Relaxed structures: Fe3Co3Zn2C2

In Fe3Co3Zn2C2, every Zn atom was replaced by Mg or Cd. Each began in the structure of Fe3Co3Zn2C2, and the atoms and the lattice relaxed within its symmetry.

Fe3Co3Mg2C2 (P4mm), held on the lattice of Fe3Co3Zn2C2, spin-polarized, relaxed in PBEsol (VASP):
{"group": "P4mm", "cell": {"a": 3.706, "c": 7.418}, "sites": [["C", "1b", 0.5, 0.5, 0.2506], ["C", "1b", 0.5, 0.5, 0.7513], ["Co", "1b", 0.5, 0.5, 0.0018], ["Co", "2c", 0, 0.5, 0.2495], ["Fe", "1b", 0.5, 0.5, 0.4999], ["Fe", "2c", 0, 0.5, 0.7493], ["Mg", "1a", 0, 0, 0.0056], ["Mg", "1a", 0, 0, 0.4931]]}
